Relaxed structures: CoAu2In2

In CoAu2In2, every Au atom was replaced by Ni, Cu or Pd. Each began in the structure of CoAu2In2, and the atoms and the lattice relaxed within its symmetry.

CoAu2In2 (P3m1), spin-polarized, relaxed in optPBE-vdW (VASP):
{"group": "P3m1", "cell": {"a": 4.523, "c": 5.63}, "sites": [["Au", "1a", 0, 0, 0.0696], ["Au", "1c", "2/3", "1/3", 0.8266], ["Co", "1b", "1/3", "2/3", 0.1417], ["In", "1b", "1/3", "2/3", 0.6357], ["In", "1c", "2/3", "1/3", 0.3264]]}

CoNi2In2 (P3m1), spin-polarized, relaxed in PBEsol (our DFT code):
{"group": "P3m1", "cell": {"a": 4.065, "c": 5.314}, "sites": [["Co", "1b", "1/3", "2/3", 0.1276], ["In", "1b", "1/3", "2/3", 0.6559], ["In", "1c", "2/3", "1/3", 0.3376], ["Ni", "1a", 0, 0, 0.0144], ["Ni", "1c", "2/3", "1/3", 0.8646]]}

CoNi2In2 (P3m1), spin-polarized, relaxed in optPBE-vdW (VASP):
{"group": "P3m1", "cell": {"a": 4.152, "c": 5.427}, "sites": [["Co", "1b", "1/3", "2/3", 0.1285], ["In", "1b", "1/3", "2/3", 0.6572], ["In", "1c", "2/3", "1/3", 0.3357], ["Ni", "1a", 0, 0, 0.0164], ["Ni", "1c", "2/3", "1/3", 0.8623]]}

CoNi2In2 (P3m1), spin-polarized, relaxed in r2SCAN (our DFT code) (doubtful):
{"group": "P3m1", "cell": {"a": 4.109, "c": 5.399}, "sites": [["Co", "1b", "1/3", "2/3", 0.1281], ["In", "1b", "1/3", "2/3", 0.6576], ["In", "1c", "2/3", "1/3", 0.3383], ["Ni", "1a", 0, 0, 0.0134], ["Ni", "1c", "2/3", "1/3", 0.8625]]}

CoCu2In2 (P3m1), spin-polarized, relaxed in optPBE-vdW (VASP):
{"group": "P3m1", "cell": {"a": 4.238, "c": 5.467}, "sites": [["Co", "1b", "1/3", "2/3", 0.1329], ["Cu", "1a", 0, 0, 0.0149], ["Cu", "1c", "2/3", "1/3", 0.8633], ["In", "1b", "1/3", "2/3", 0.6514], ["In", "1c", "2/3", "1/3", 0.3375]]}

CoCu2In2 (P3m1), spin-polarized, relaxed in r2SCAN (our DFT code) (doubtful):
{"group": "P3m1", "cell": {"a": 4.154, "c": 5.487}, "sites": [["Co", "1b", "1/3", "2/3", 0.1277], ["Cu", "1a", 0, 0, 0.0106], ["Cu", "1c", "2/3", "1/3", 0.8694], ["In", "1b", "1/3", "2/3", 0.6509], ["In", "1c", "2/3", "1/3", 0.3414]]}

CoPd2In2 (P3m1), spin-polarized, relaxed in optPBE-vdW (VASP):
{"group": "P3m1", "cell": {"a": 4.406, "c": 5.497}, "sites": [["Co", "1b", "1/3", "2/3", 0.1441], ["In", "1b", "1/3", "2/3", 0.6519], ["In", "1c", "2/3", "1/3", 0.3244], ["Pd", "1a", 0, 0, 0.0497], ["Pd", "1c", "2/3", "1/3", 0.8299]]}

CoPd2In2 (P3m1), spin-polarized, relaxed in r2SCAN (our DFT code) (doubtful):
{"group": "P3m1", "cell": {"a": 4.375, "c": 5.479}, "sites": [["Co", "1b", "1/3", "2/3", 0.1444], ["In", "1b", "1/3", "2/3", 0.654], ["In", "1c", "2/3", "1/3", 0.3265], ["Pd", "1a", 0, 0, 0.0466], ["Pd", "1c", "2/3", "1/3", 0.8286]]}

CoPd2In2 (P3m1), spin-polarized, relaxed in HSE06 (our DFT code) (doubtful):
{"group": "P3m1", "cell": {"a": 4.408, "c": 5.501}, "sites": [["Co", "1b", "1/3", "2/3", 0.1495], ["In", "1b", "1/3", "2/3", 0.6592], ["In", "1c", "2/3", "1/3", 0.3246], ["Pd", "1a", 0, 0, 0.0414], ["Pd", "1c", "2/3", "1/3", 0.8253]]}

CoCu2In2 (P3m1), held on the lattice of CoAu2In2, spin-polarized, relaxed in PBEsol (our DFT code):
{"group": "P3m1", "cell": {"a": 4.416, "c": 5.502}, "sites": [["Co", "1b", "1/3", "2/3", 0.1289], ["Cu", "1a", 0, 0, 0.0228], ["Cu", "1c", "2/3", "1/3", 0.8639], ["In", "1b", "1/3", "2/3", 0.6533], ["In", "1c", "2/3", "1/3", 0.3311]]}

CoCu2In2 (P3m1), held on the lattice of CoAu2In2, spin-polarized, relaxed in optPBE-vdW (VASP):
{"group": "P3m1", "cell": {"a": 4.523, "c": 5.629}, "sites": [["Co", "1b", "1/3", "2/3", 0.1291], ["Cu", "1a", 0, 0, 0.0285], ["Cu", "1c", "2/3", "1/3", 0.8606], ["In", "1b", "1/3", "2/3", 0.6535], ["In", "1c", "2/3", "1/3", 0.3283]]}

CoCu2In2 (P3m1), held on the lattice of CoAu2In2, spin-polarized, relaxed in r2SCAN (our DFT code) (doubtful):
{"group": "P3m1", "cell": {"a": 4.452, "c": 5.604}, "sites": [["Co", "1b", "1/3", "2/3", 0.1351], ["Cu", "1a", 0, 0, 0.0066], ["Cu", "1c", "2/3", "1/3", 0.8639], ["In", "1b", "1/3", "2/3", 0.6576], ["In", "1c", "2/3", "1/3", 0.3367]]}
